Relaxed structures: WB2

In WB2, one W atom in 16 was replaced by Li or Ni. All runs used one cell of 48 atoms, in which the atoms and the lattice relaxed.

Li substituting for W in WB2 (P63/mmc), 1 in 16, relaxed in r2SCAN:
{"group": "P3m1", "cell": {"a": 6.013, "c": 13.943}, "sites": [["B", "1a", 0, 0, 0.0217], ["B", "1a", 0, 0, 0.2492], ["B", "1a", 0, 0, 0.4796], ["B", "1b", "1/3", "2/3", 0.2494], ["B", "1b", "1/3", "2/3", 0.7496], ["B", "1c", "2/3", "1/3", 0.5256], ["B", "1c", "2/3", "1/3", 0.7514], ["B", "1c", "2/3", "1/3", 0.977], ["B", "3d", 0.0002, 0.5001, 0.251], ["B", "3d", 0.0007, 0.5003, 0.4787], ["B", "3d", 0.1655, 0.3309, 0.7491], ["B", "3d", 0.167, 0.334, 0.9763], ["B", "3d", 0.1674, 0.3348, 0.5215], ["B", "3d", 0.3274, 0.1637, 0.7461], ["B", "3d", 0.3332, 0.1666, 0.2501], ["B", "3d", 0.5001, 0.0003, 0.0229], ["Li", "1a", 0, 0, 0.632], ["W", "1a", 0, 0, 0.8621], ["W", "1c", "2/3", "1/3", 0.1362], ["W", "1c", "2/3", "1/3", 0.366], ["W", "3d", 0.0039, 0.5019, 0.865], ["W", "3d", 0.1659, 0.3317, 0.365], ["W", "3d", 0.167, 0.3341, 0.1361], ["W", "3d", 0.5005, 0.0009, 0.6382]]}

Li substituting for W in WB2 (P63/mmc), 1 in 16, relaxed in PBEsol:
{"group": "P3m1", "cell": {"a": 5.993, "c": 13.917}, "sites": [["B", "1a", 0, 0, 0.022], ["B", "1a", 0, 0, 0.2493], ["B", "1a", 0, 0, 0.4791], ["B", "1b", "1/3", "2/3", 0.2495], ["B", "1b", "1/3", "2/3", 0.7497], ["B", "1c", "2/3", "1/3", 0.5256], ["B", "1c", "2/3", "1/3", 0.7511], ["B", "1c", "2/3", "1/3", 0.9768], ["B", "3d", 0.0002, 0.5001, 0.251], ["B", "3d", 0.0007, 0.5003, 0.4785], ["B", "3d", 0.1656, 0.3311, 0.7491], ["B", "3d", 0.1669, 0.3339, 0.9762], ["B", "3d", 0.1673, 0.3346, 0.5219], ["B", "3d", 0.3277, 0.1638, 0.7463], ["B", "3d", 0.3332, 0.1666, 0.2502], ["B", "3d", 0.5001, 0.0003, 0.0231], ["Li", "1a", 0, 0, 0.632], ["W", "1a", 0, 0, 0.8621], ["W", "1c", "2/3", "1/3", 0.1362], ["W", "1c", "2/3", "1/3", 0.3659], ["W", "3d", 0.0033, 0.5017, 0.8648], ["W", "3d", 0.1658, 0.3316, 0.3651], ["W", "3d", 0.167, 0.3339, 0.1361], ["W", "3d", 0.5004, 0.0007, 0.638]]}

Ni substituting for W in WB2 (P63/mmc), 1 in 16, relaxed in r2SCAN:
{"group": "P3m1", "cell": {"a": 6.014, "c": 13.946}, "sites": [["B", "1a", 0, 0, 0.0225], ["B", "1a", 0, 0, 0.2487], ["B", "1a", 0, 0, 0.4716], ["B", "1b", "1/3", "2/3", 0.2505], ["B", "1b", "1/3", "2/3", 0.75], ["B", "1c", "2/3", "1/3", 0.5262], ["B", "1c", "2/3", "1/3", 0.7525], ["B", "1c", "2/3", "1/3", 0.9782], ["B", "3d", 0.0001, 0.5, 0.2512], ["B", "3d", 0.1654, 0.3309, 0.75], ["B", "3d", 0.1666, 0.3332, 0.5234], ["B", "3d", 0.1671, 0.3342, 0.9769], ["B", "3d", 0.3256, 0.1628, 0.7461], ["B", "3d", 0.333, 0.1665, 0.2504], ["B", "3d", 0.5001, 0.0001, 0.0236], ["B", "3d", 0.5001, 0.0003, 0.4791], ["Ni", "1a", 0, 0, 0.6097], ["W", "1a", 0, 0, 0.8624], ["W", "1c", "2/3", "1/3", 0.1374], ["W", "1c", "2/3", "1/3", 0.3668], ["W", "3d", 0.0055, 0.5028, 0.8658], ["W", "3d", 0.1646, 0.3291, 0.3653], ["W", "3d", 0.1668, 0.3337, 0.1366], ["W", "3d", 0.5006, 0.0012, 0.6394]]}

Ni substituting for W in WB2 (P63/mmc), 1 in 16, relaxed in PBEsol:
{"group": "P3m1", "cell": {"a": 5.994, "c": 13.915}, "sites": [["B", "1a", 0, 0, 0.0227], ["B", "1a", 0, 0, 0.2489], ["B", "1a", 0, 0, 0.4723], ["B", "1b", "1/3", "2/3", 0.2505], ["B", "1b", "1/3", "2/3", 0.75], ["B", "1c", "2/3", "1/3", 0.5261], ["B", "1c", "2/3", "1/3", 0.7521], ["B", "1c", "2/3", "1/3", 0.9778], ["B", "3d", 0.0001, 0.5001, 0.2512], ["B", "3d", 0.1655, 0.331, 0.7498], ["B", "3d", 0.1665, 0.3331, 0.5237], ["B", "3d", 0.167, 0.3341, 0.9768], ["B", "3d", 0.3259, 0.163, 0.7463], ["B", "3d", 0.333, 0.1665, 0.2505], ["B", "3d", 0.5001, 0.0001, 0.0236], ["B", "3d", 0.5001, 0.0001, 0.4789], ["Ni", "1a", 0, 0, 0.6121], ["W", "1a", 0, 0, 0.8624], ["W", "1c", "2/3", "1/3", 0.1372], ["W", "1c", "2/3", "1/3", 0.3665], ["W", "3d", 0.005, 0.5025, 0.8655], ["W", "3d", 0.1647, 0.3293, 0.3654], ["W", "3d", 0.1668, 0.3336, 0.1366], ["W", "3d", 0.5005, 0.001, 0.639]]}
